Relaxed structures: KNaTa2O6

One point defect at a time was put into KNaTa2O6: O vacancy (2-fold site); Na vacancy; Na-on-K antisite. The perfect cell has 40 atoms. Its lattice was held, and the atoms relaxed.

KNaTa2O6 (Amm2), relaxed in r2SCAN:
{"group": "Amm2", "cell": {"a": 7.925, "b": 5.614, "c": 5.62}, "sites": [["K", "2a", 0, 0, 0.52], ["Na", "2b", 0.5, 0, 0.503], ["O", "2a", 0, 0, 0.0257], ["O", "2b", 0.5, 0, 0.0303], ["O", "8f", 0.2552, 0.2492, 0.2766], ["Ta", "4c", 0.2525, 0, 0.0153]]}

KNaTa2O6 (Amm2), relaxed in r2SCAN+D3(BJ)-ATM:
{"group": "Amm2", "cell": {"a": 7.918, "b": 5.604, "c": 5.606}, "sites": [["K", "2a", 0, 0, 0.5209], ["Na", "2b", 0.5, 0, 0.5125], ["O", "2a", 0, 0, 0.0236], ["O", "2b", 0.5, 0, 0.0258], ["O", "8f", 0.2551, 0.2495, 0.274], ["Ta", "4c", 0.2524, 0, 0.0187]]}

A neutral O vacancy (2-fold site) in KNaTa2O6 (Amm2), 40-atom cell, spin-polarized, relaxed in r2SCAN:
{"group": "Fmmm", "cell": {"a": 11.229, "b": 11.239, "c": 15.85}, "sites": [["K", "8c", 0, 0.25, 0.25], ["K", "8d", 0.25, 0, 0.25], ["Na", "8g", 0.2473, 0, 0], ["Na", "8h", 0, 0.2473, 0], ["O", "4a", 0, 0, 0], ["O", "8e", 0.25, 0.25, 0], ["O", "8f", 0.25, 0.25, 0.25], ["O", "8i", 0, 0, 0.2523], ["O", "32p", 0.1237, 0.1236, 0.383], ["O", "32p", 0.1249, 0.1249, 0.1234], ["Ta", "8i", 0, 0, 0.1224], ["Ta", "8i", 0, 0, 0.3724], ["Ta", "16j", 0.25, 0.25, 0.123]]}

A neutral O vacancy (2-fold site) in KNaTa2O6 (Amm2), 40-atom cell, spin-polarized, relaxed in PBEsol:
{"group": "Fmmm", "cell": {"a": 11.219, "b": 11.222, "c": 15.851}, "sites": [["K", "8c", 0, 0.25, 0.25], ["K", "8d", 0.25, 0, 0.25], ["Na", "8g", 0.2475, 0, 0], ["Na", "8h", 0, 0.2475, 0], ["O", "4a", 0, 0, 0], ["O", "8e", 0.25, 0.25, 0], ["O", "8f", 0.25, 0.25, 0.25], ["O", "8i", 0, 0, 0.252], ["O", "32p", 0.1236, 0.1235, 0.3827], ["O", "32p", 0.1248, 0.1248, 0.1238], ["Ta", "8i", 0, 0, 0.1223], ["Ta", "8i", 0, 0, 0.3713], ["Ta", "16j", 0.25, 0.25, 0.1232]]}

A neutral O vacancy (2-fold site) in KNaTa2O6 (Amm2), 40-atom cell, spin-polarized, relaxed in r2SCAN+D3(BJ)-ATM:
{"group": "Fmmm", "cell": {"a": 11.208, "b": 11.212, "c": 15.836}, "sites": [["K", "8c", 0, 0.25, 0.25], ["K", "8d", 0.25, 0, 0.25], ["Na", "8g", 0.2472, 0, 0], ["Na", "8h", 0, 0.2472, 0], ["O", "4a", 0, 0, 0], ["O", "8e", 0.25, 0.25, 0], ["O", "8f", 0.25, 0.25, 0.25], ["O", "8i", 0, 0, 0.2524], ["O", "32p", 0.1237, 0.1237, 0.3832], ["O", "32p", 0.1249, 0.1249, 0.1235], ["Ta", "8i", 0, 0, 0.1225], ["Ta", "8i", 0, 0, 0.3727], ["Ta", "16j", 0.25, 0.25, 0.123]]}

A neutral Na vacancy in KNaTa2O6 (Amm2), 40-atom cell, relaxed in r2SCAN:
{"group": "Fmm2", "cell": {"a": 11.229, "b": 15.85, "c": 11.239}, "sites": [["K", "8b", 0.25, 0.25, 0.2608], ["K", "8c", 0, 0.2498, 0.5108], ["Na", "4a", 0, 0, 0.0097], ["Na", "8d", 0.25, 0, 0.7592], ["O", "4a", 0, 0, 0.2549], ["O", "4a", 0, 0, 0.7677], ["O", "8b", 0.25, 0.25, 0.0112], ["O", "8c", 0, 0.2499, 0.7613], ["O", "8d", 0.2435, 0, 0.0119], ["O", "16e", 0.1244, 0.1236, 0.8869], ["O", "16e", 0.1245, 0.1238, 0.1358], ["O", "16e", 0.1273, 0.1238, 0.3839], ["O", "16e", 0.1274, 0.1238, 0.6387], ["Ta", "8c", 0, 0.1233, 0.2616], ["Ta", "8c", 0, 0.1233, 0.7593], ["Ta", "16e", 0.2488, 0.1233, 0.5104]]}

A neutral Na vacancy in KNaTa2O6 (Amm2), 40-atom cell, relaxed in PBEsol:
{"group": "Fmm2", "cell": {"a": 11.219, "b": 15.851, "c": 11.222}, "sites": [["K", "8b", 0.25, 0.25, 0.2608], ["K", "8c", 0, 0.2499, 0.5108], ["Na", "4a", 0, 0, 0.01], ["Na", "8d", 0.25, 0, 0.7596], ["O", "4a", 0, 0, 0.255], ["O", "4a", 0, 0, 0.7673], ["O", "8b", 0.25, 0.25, 0.0112], ["O", "8c", 0, 0.2499, 0.7613], ["O", "8d", 0.2438, 0, 0.0117], ["O", "16e", 0.1244, 0.1238, 0.8868], ["O", "16e", 0.1245, 0.124, 0.1357], ["O", "16e", 0.1273, 0.1241, 0.3839], ["O", "16e", 0.1274, 0.1241, 0.6385], ["Ta", "8c", 0, 0.1234, 0.2617], ["Ta", "8c", 0, 0.1234, 0.7594], ["Ta", "16e", 0.2488, 0.1234, 0.5105]]}

A neutral Na vacancy in KNaTa2O6 (Amm2), 40-atom cell, relaxed in r2SCAN+D3(BJ)-ATM:
{"group": "Fmm2", "cell": {"a": 11.208, "b": 15.836, "c": 11.212}, "sites": [["K", "8b", 0.25, 0.25, 0.2609], ["K", "8c", 0, 0.2498, 0.5109], ["Na", "4a", 0, 0, 0.0104], ["Na", "8d", 0.25, 0, 0.26], ["O", "4a", 0, 0, 0.2543], ["O", "4a", 0, 0, 0.7678], ["O", "8b", 0.25, 0.25, 0.011], ["O", "8c", 0, 0.25, 0.7611], ["O", "8d", 0.2432, 0, 0.0115], ["O", "16e", 0.1244, 0.1237, 0.8867], ["O", "16e", 0.1244, 0.1239, 0.1355], ["O", "16e", 0.1274, 0.1237, 0.3837], ["O", "16e", 0.1275, 0.1237, 0.6385], ["Ta", "8c", 0, 0.1233, 0.7596], ["Ta", "8c", 0, 0.1233, 0.2618], ["Ta", "16e", 0.2488, 0.1233, 0.5107]]}

A neutral Na-on-K antisite in KNaTa2O6 (Amm2), 40-atom cell, relaxed in r2SCAN:
40
Lattice="0 5.6143 5.6196 0 -5.6143 5.6196 7.9252 -5.6143 0" pbc="T T T"
Na 3.978 -2.824 0.018
O 7.913 -5.649 0.115
O 6.002 -4.258 1.6
O 1.975 -1.368 1.58
Na 3.993 -5.616 2.821
Na 0.038 -0.003 2.806
Na 3.981 -0.004 2.823
O 3.955 -2.858 2.879
Ta 2.004 -2.804 2.889
Ta 5.941 -2.819 2.89
O 7.913 -8.338 3.004
O 7.914 -2.782 3.009
O 5.8 -6.988 4.334
O 5.82 -1.381 4.343
O 2.013 -4.204 4.363
O 5.864 -4.175 4.389
O 2.102 -1.411 4.373
O 2.018 1.398 4.351
Na 3.987 -2.823 5.641
Ta 2.011 -5.615 5.709
Ta 5.936 -5.614 5.692
O 7.913 -5.646 5.676
K 0.004 -2.806 5.73
Ta 2.008 -0.001 5.696
Ta 5.934 0 5.706
K 0.001 2.806 5.73
O 3.951 -5.549 5.875
O 3.956 0.08 5.868
O 5.916 -7.038 7.144
O 1.902 -4.223 7.185
O 5.981 -4.23 7.194
O 1.991 -1.392 7.178
O 5.905 -1.409 7.156
O 1.918 1.416 7.164
O 3.952 -2.866 8.513
Ta 2.003 -2.817 8.51
Ta 5.939 -2.803 8.509
K 0.003 -0.001 8.541
O 5.892 -4.171 10.012
O 2.081 -1.418 10

A neutral Na-on-K antisite in KNaTa2O6 (Amm2), 40-atom cell, relaxed in PBEsol:
40
Lattice="0 5.6093 5.6112 0 -5.6093 5.6112 7.9254 -5.6093 0" pbc="T T T"
O 7.916 -5.641 0.104
Na 3.977 -2.813 0.05
O 6 -4.256 1.59
O 1.97 -1.364 1.574
Na 3.988 -5.605 2.844
Na 0.033 0.004 2.836
Na 3.976 0.003 2.846
O 3.956 -2.851 2.862
Ta 2.001 -2.8 2.896
Ta 5.941 -2.813 2.896
O 7.915 -8.341 2.993
O 7.916 -2.784 2.997
O 5.815 -6.979 4.315
O 2.014 -4.208 4.341
O 5.829 -1.379 4.324
O 2.015 1.388 4.328
O 5.868 -4.169 4.376
O 2.095 -1.419 4.364
Ta 2.005 -5.609 5.71
Ta 5.937 -5.608 5.696
O 7.916 -5.638 5.662
K 0.004 -2.804 5.723
Na 3.983 -2.813 5.665
Ta 2.004 0 5.698
Ta 5.936 0.001 5.708
K 0.001 2.804 5.723
O 3.953 -5.556 5.848
O 3.957 0.07 5.843
O 5.923 -7.034 7.123
O 5.912 -1.414 7.132
O 1.921 1.417 7.139
O 1.91 -4.211 7.156
O 5.98 -4.231 7.178
O 1.984 -1.385 7.165
O 3.954 -2.857 8.49
Ta 2 -2.812 8.508
Ta 5.939 -2.8 8.507
K 0.002 -0.001 8.529
O 5.893 -4.166 9.991
O 2.073 -1.424 9.981

A neutral Na-on-K antisite in KNaTa2O6 (Amm2), 40-atom cell, relaxed in r2SCAN+D3(BJ)-ATM:
40
Lattice="0 5.6041 5.6062 0 -5.6041 5.6062 7.9178 -5.6041 0" pbc="T T T"
O 7.907 -5.659 0.079
Na 3.971 -2.823 0.059
O 6.045 -4.276 1.614
O 1.975 -1.359 1.575
Na 3.985 -5.603 2.843
O 3.953 -2.886 2.811
Na 0.036 -0.003 2.83
Na 3.971 -0.002 2.846
Ta 2.002 -2.802 2.895
Ta 5.933 -2.818 2.896
O 7.907 -8.292 3.006
O 7.908 -2.751 3.013
O 5.758 -6.946 4.286
O 2.014 -4.202 4.337
O 5.776 -1.352 4.297
O 2.015 1.386 4.322
O 5.851 -4.139 4.393
O 2.151 -1.418 4.362
O 7.907 -5.653 5.62
Ta 2.006 -5.607 5.71
Ta 5.928 -5.606 5.692
K 0.006 -2.803 5.721
Na 3.985 -2.825 5.673
Ta 2.006 -0.003 5.696
Ta 5.926 -0.002 5.706
K 0 2.799 5.721
O 3.948 -5.508 5.877
O 3.954 0.124 5.871
O 5.912 -7.046 7.093
O 5.889 -1.433 7.1
O 1.879 1.418 7.133
O 1.864 -4.209 7.154
O 6.013 -4.241 7.186
O 1.991 -1.383 7.158
O 3.949 -2.894 8.445
Ta 1.999 -2.816 8.503
Ta 5.93 -2.801 8.501
K 0.003 -0.004 8.525
O 5.888 -4.138 10.001
O 2.118 -1.422 9.974
